Orthorhombic Fe4ZnGa3Al4 from first principles

This crystal was built from FeGaAl (I4mm) by replacing 25% of the Ga by Zn in an ordered pattern.

Method
PBEsol: plane-wave DFT (our DFT code), gave the structure
HSE06: hybrid DFT (our DFT code), at the PBEsol geometry
r2SCAN: meta-GGA DFT (VASP), relaxed for itself

Computing times, on virtual CPUs of a shared AMD EPYC server
Method | k-points | One run
PBEsol (our DFT code) | 8×8×8 | 2.3 min on 1 CPU
r2SCAN (VASP) | 8×8×8 | not given
HSE06 (our DFT code) | 8×8×8 | 5.9 min on 12 CPUs
One run is the wall time to compute the 12-atom cell from scratch, at fixed geometry with those k-points, plus any analysis of its bands, orbitals and charges, which differs between methods.

The properties listed below are for a state with no moment on Fe. HSE06 tends to make a metal's bands too wide and its moments too large, so a GGA is often nearer to measurement. The density of states is a broadened average over interpolated bands, and can be 20% or more from the value at the Fermi level itself. A review of the runs doubts the density of states from PBEsol (our DFT code), as the average over energy may be far from the value at the Fermi level itself, and can even change the other way.

Properties
Property | PBEsol | HSE06 | r2SCAN
Formation energy (eV/atom) | −0.222 | n/a | −0.058
Volume per atom (Å³) | 12.48 | n/a | 12.49
Density of states within 0.4 eV of E_F (states/eV per atom) | 0.67 | 0.21 | 0.47

It has no band gap in PBEsol, and the states at the Fermi level are mainly Fe d. It has none in HSE06 either.

Stability
Its PBEsol energy of mixing from FeGaAl and FeZnAl in the I4mm structure is +6 meV/atom.

Structure
data_Fe4ZnGa3Al4
_symmetry_space_group_name_H-M 'Imm2'
_symmetry_Int_Tables_number 44
_cell_length_a 4.218
_cell_length_b 8.421
_cell_length_c 8.431
_cell_angle_alpha 90
_cell_angle_beta 90
_cell_angle_gamma 90
loop_
_atom_site_label
_atom_site_fract_x
_atom_site_fract_y
_atom_site_fract_z
Al1 0 0.2566 0.8472
Al2 0 0 0.3534
Al3 0 0.5 0.3489
Fe1 0 0 0.9874
Fe2 0 0.2475 0.5
Fe3 0 0.5 0.0104
Zn1 0.5 0 0.1572
Ga1 0 0.2424 0.1536
Ga2 0 0 0.6623